Relaxed structures from a DFT study of Cl on O's site in Cu2O (Pn-3m)

They can include metastable forms and reference structures, such as a clean host or a free molecule. Learned potentials proposed many of the starting structures, and made any amorphous part.

A periodic cell (ClCu36O17, charge +1), relaxed in DD-RSH-CAM:
54
Lattice="0 -4.2466 -8.4931 -8.4931 0 4.2466 -4.2466 8.4931 0" pbc="T T T"
O -3.237 1.132 -7.494
Cu -4.152 -2.075 -6.509
Cu -2.212 0.128 -6.361
Cu -4.276 2.185 -6.426
Cu -6.374 4.255 -6.419
O -5.12 -0.895 -5.515
O -5.302 3.248 -5.353
O -9.586 3.224 -5.282
O -1.247 -0.862 -5.164
Cu -6.069 -1.979 -4.372
Cu -8.479 0.006 -4.265
Cu -4.211 0.133 -4.31
Cu -10.649 2.158 -4.27
Cu -6.339 2.151 -4.302
Cu -4.234 4.25 -4.268
Cu -2.233 -2.062 -4.198
Cu -8.512 4.25 -4.241
Cu -2.084 2.088 -4.15
O -7.365 1.039 -3.266
Cl -7.434 -3.161 -3.195
O -7.486 5.294 -3.178
O -3.257 1.142 -3.132
Cu -6.361 -0.011 -2.171
Cu -2.249 -0.032 -2.174
Cu -4.294 6.268 -2.227
Cu -8.379 2.02 -2.112
Cu -4.316 2.179 -2.091
Cu -6.425 4.234 -2.129
Cu -8.542 6.348 -2.13
Cu -8.686 -1.927 -1.963
Cu -10.489 4.031 -1.957
O -5.48 7.256 -1.254
O -5.365 -1.088 -1.095
O -5.371 3.215 -1.043
O -9.378 2.991 -0.937
Cu -0.194 -0.14 -0.212
Cu -6.49 6.318 -0.061
Cu -4.289 -0.027 -0.047
Cu -6.371 2.132 0.036
Cu -2.121 2.101 -0.031
Cu -4.276 4.287 -0.042
Cu -10.626 6.347 -0.018
Cu -8.533 0.075 0.093
Cu -8.457 4.194 0.077
O -3.172 1.012 0.979
O -11.635 5.258 1.032
O -7.409 1.087 1.123
O -7.508 5.36 1.104
Cu -6.363 0.028 2.147
Cu -10.597 4.222 2.129
Cu -6.339 4.345 2.058
Cu -8.478 2.136 2.164
Cu -8.548 6.413 2.154
O -9.545 3.179 3.215
